MgTl2Cl4 (C2/m)

The starting structure is a calculated one from the Alexandria database (agm003448769).

HSE06: hybrid DFT (our DFT code), gave the structure
r2SCAN: meta-GGA DFT (our DFT code), relaxed for itself
PET-MAD-S 1.6: machine-learned potential, relaxed for itself
MS0: meta-GGA DFT (VASP), at the HSE06 geometry

Computing times, on virtual CPUs of a shared AMD EPYC server
Method | k-points | One run
HSE06 (our DFT code) | 7×7×4 | 42 s on 4 CPUs
HSE06 (VASP) | 4×4×2 | not given
r2SCAN (our DFT code) | 7×7×4 | 54 s on 1 CPU
MS0 (VASP) | 7×7×4 | not given
SCAN (VASP) | 7×7×4 | not given
HISS (our DFT code) | 4×4×2 | 49 s on 1 CPU
PET-MAD-S 1.6 | n/a | under 1 s on 1 CPU
One run is the wall time to compute the 7-atom cell from scratch, at fixed geometry with those k-points, plus any analysis of its bands, orbitals and charges, which differs between methods. Semilocal runs correct the energies, forces and stresses of HSE06 (VASP) and HISS (our DFT code) for a coarse k-mesh, and a single run's time leaves them out.

Spin-orbit coupling is left out of the properties listed below, though the crystal holds Tl. MS0 is the first meta-GGA “made simple”. MS0 typically makes a semiconductor's gap 0.6 eV too narrow.

Monoclinic, C2/m (No. 12), with a = 13.240 Å, b = 3.877 Å, c = 8.374 Å, β = 113.7°
Mg 2a (0, 0, 0)
Cl 4i (0.0329, 0, 0.312), 4i (0.6385, 0, 0.053)
Tl 4i (0.3495, 0, 0.315)

Mg has 6 Cl at 2.47 to 2.58 Å; Tl has 7 Cl at 3.12 to 3.47 Å.

At 0 K, PBEsol in our DFT code finds no imaginary vibration at the zone centre.

Property | Method and value
Band gap (eV) | HSE06 gives 4.29, r2SCAN gives 3.65, MS0 gives 3.73
Formation energy (eV/atom) | HSE06 gives −1.466, r2SCAN gives −1.605, PET-MAD-S 1.6 gives −1.623
Volume per atom (Å³) | HSE06 gives 28.12, r2SCAN gives 26.74, PET-MAD-S 1.6 gives 26.68
Bulk modulus (GPa) | PET-MAD-S 1.6 gives 19
Harmonic-mean electron mass (m_e) | r2SCAN gives 0.782, MS0 gives 0.983
Harmonic-mean hole mass (m_e) | r2SCAN gives 1.02, MS0 gives 1.17
Shear modulus (GPa) | PET-MAD-S 1.6 gives 11
Debye temperature from elasticity (K) | PET-MAD-S 1.6 gives 163
Highest TO phonon at Γ (cm⁻¹) | PET-MAD-S 1.6 gives 280

In HSE06 the gap is indirect; the valence edge is mainly Cl p and Tl s; the conduction edge is mainly Tl p.